Crystal record: SrNi4In2 (I4/mcm)

The starting structure is a calculated one from the Alexandria database (agm006032942).

Method
The geometry is from r2SCAN (our DFT code, 500 eV cutoff) under symmetry constraints. Single-point runs followed with the hybrid HSE06 (our DFT code). Values from PBEsol (our DFT code) and the machine-learned potential MACE-MPA-0 follow a separate relaxation.

Computing times, on virtual CPUs of a shared AMD EPYC server
Method | k-points | One run
r2SCAN (our DFT code) | 6×6×6 | 2.5 min on 1 CPU
r2SCAN (VASP) | 6×6×6 | not given
PBEsol (our DFT code) | 6×6×6 | 86 s on 1 CPU
r2SCAN+rVV10 (our DFT code) | 6×6×6 | 82 s on 1 CPU
HSE06 (our DFT code) | 6×6×6 | 2 min on 12 CPUs
MACE-MPA-0 | n/a | under 1 s on 1 CPU
One run is the wall time to compute the 14-atom cell from scratch, at fixed geometry with those k-points, plus any analysis of its bands, orbitals and charges, which differs between methods.

The properties listed below are for a state with no moment on Ni. HSE06 tends to make a metal's bands too wide and its moments too large, so a GGA is often nearer to measurement. The density of states is a broadened average over interpolated bands, and can be 20% or more from the value at the Fermi level itself.

Structure
The crystal is tetragonal, I4/mcm (No. 140), with a = 7.889 Å, c = 7.815 Å. Its sites are Ni 16l (0.380, 0.120, 0.155); Sr 4a (0, 0, 1/4); In 8h (0.174, 0.326, 0).

Properties
Property | Method and value
Formation energy (eV/atom) | r2SCAN gives −0.184, PBEsol gives −0.191, MACE-MPA-0 gives −0.195
Volume per atom (Å³) | r2SCAN gives 17.37, PBEsol gives 16.95, MACE-MPA-0 gives 17.84
Bulk modulus (GPa) | PBEsol gives 87, MACE-MPA-0 gives 71
Density of states within 0.4 eV of E_F (states/eV per atom) | r2SCAN gives 0.86, HSE06 gives 0.54, PBEsol gives 0.90
Shear modulus (GPa) | PBEsol gives 30, MACE-MPA-0 gives 28
Debye temperature from elasticity (K) | PBEsol gives 258, MACE-MPA-0 gives 249
Highest phonon at Γ (cm⁻¹) | PBEsol gives 279, MACE-MPA-0 gives 231

It has no band gap in r2SCAN, and the states at the Fermi level are mainly Ni d. It has none in HSE06 either.

Stability
At 0 K, PBEsol finds no imaginary vibration at the zone centre.